Computed properties of CsK2Cl3 (C2/m)

CsK2Cl3 was built from KCl (Pm-3m) by replacing 33.3% of the K by Cs in an ordered pattern.

How was it computed?
Structure relaxed by LDA in the program VASP. Also run on that structure: the hybrid HSE06@PBE (GPAW).

Computing times, on virtual CPUs of a shared server
Method | k-points | One run
LDA (VASP) | 4×4×3 | not given
HSE06@PBE (GPAW) | 3×3×2 | 3.2 min on 4 CPUs
One run is the wall time to compute the 12-atom cell from scratch, at fixed geometry with those k-points, plus any analysis of its bands, orbitals and charges, which differs between methods.

A machine-learned potential finds that this structure, once disturbed, distorts and gains at least 29 meV per atom.

Where are the atoms?
The crystal is monoclinic (C2/m). Its primitive cell in fractional coordinates:
a, b, c = 6.591, 6.591, 8.401 Å; α, β, γ = 74.84°, 74.84°, 70.04°
Cl 0.1701 0.6539 0.3463
Cl 0.3333 0.8333 0.6667
Cl 0.4966 0.0127 0.987
Cl 0.6539 0.1701 0.3463
Cl 0.8333 0.3333 0.6667
Cl 0.0127 0.4966 0.987
Cs 0.9983 0.9983 0.0056
Cs 0.6683 0.6683 0.3277
K 0.1675 0.1675 0.3408
K 0.3333 0.3333 0.6667
K 0.4992 0.4992 0.9926
K 0.8333 0.8333 0.6667

What is known of its stability?
At 0 K, LDA finds no imaginary vibration at the zone centre.

What does the calculation predict?
Property | Method and value
Band gap (eV) | LDA gives 4.84, HSE06@PBE gives 6.55
Formation energy (eV/atom) | LDA gives −2.086
Volume per atom (Å³) | LDA gives 27.09
Mean static permittivity | LDA gives 9.2
Bulk modulus (GPa) | LDA gives 26
Harmonic-mean electron mass (m_e) | LDA gives 0.398
Long-wavelength refractive index | LDA gives 1.71
Shear modulus (GPa) | LDA gives 14
Debye temperature from elasticity (K) | LDA gives 230

In LDA the gap is nearly direct in this ordered cell; the valence edge is mainly Cl p; the conduction edge is mainly K s and Cl s.